Relaxed structures: Mn2FeSi

In Mn2FeSi, every Fe atom was replaced by Cr, Co or Ni. Each began in the structure of Mn2FeSi, and the atoms and the lattice relaxed within its symmetry.

Mn2FeSi (I4/mmm), spin-polarized, relaxed in LDA:
{"group": "I4/mmm", "cell": {"a": 3.862, "c": 11.05}, "sites": [["Fe", "4d", 0, 0.5, 0.25], ["Mn", "4c", 0, 0.5, 0], ["Mn", "4e", 0, 0, 0.1219], ["Si", "4e", 0, 0, 0.371]]}

Mn2CrSi (I4/mmm), spin-polarized, relaxed in LDA (doubtful):
{"group": "I4/mmm", "cell": {"a": 3.91, "c": 11.068}, "sites": [["Cr", "4d", 0, 0.5, 0.25], ["Mn", "4c", 0, 0.5, 0], ["Mn", "4e", 0, 0, 0.1232], ["Si", "4e", 0, 0, 0.3804]]}

Mn2CrSi (I4/mmm), spin-polarized, relaxed in r2SCAN (doubtful):
{"group": "I4/mmm", "cell": {"a": 3.9, "c": 12.694}, "sites": [["Cr", "4d", 0, 0.5, 0.25], ["Mn", "4c", 0, 0.5, 0], ["Mn", "4e", 0, 0, 0.1262], ["Si", "4e", 0, 0, 0.3804]]}

Mn2CoSi (I4/mmm), spin-polarized, relaxed in LDA:
{"group": "I4/mmm", "cell": {"a": 3.88, "c": 11.061}, "sites": [["Co", "4d", 0, 0.5, 0.25], ["Mn", "4c", 0, 0.5, 0], ["Mn", "4e", 0, 0, 0.1214], ["Si", "4e", 0, 0, 0.3706]]}

Mn2CoSi (I4/mmm), spin-polarized, relaxed in r2SCAN (doubtful):
{"group": "I4/mmm", "cell": {"a": 3.949, "c": 11.726}, "sites": [["Co", "4d", 0, 0.5, 0.25], ["Mn", "4c", 0, 0.5, 0], ["Mn", "4e", 0, 0, 0.1283], ["Si", "4e", 0, 0, 0.3656]]}

Mn2NiSi (I4/mmm), spin-polarized, relaxed in LDA:
{"group": "I4/mmm", "cell": {"a": 3.937, "c": 10.883}, "sites": [["Mn", "4c", 0, 0.5, 0], ["Mn", "4e", 0, 0, 0.1209], ["Ni", "4d", 0, 0.5, 0.25], ["Si", "4e", 0, 0, 0.3712]]}
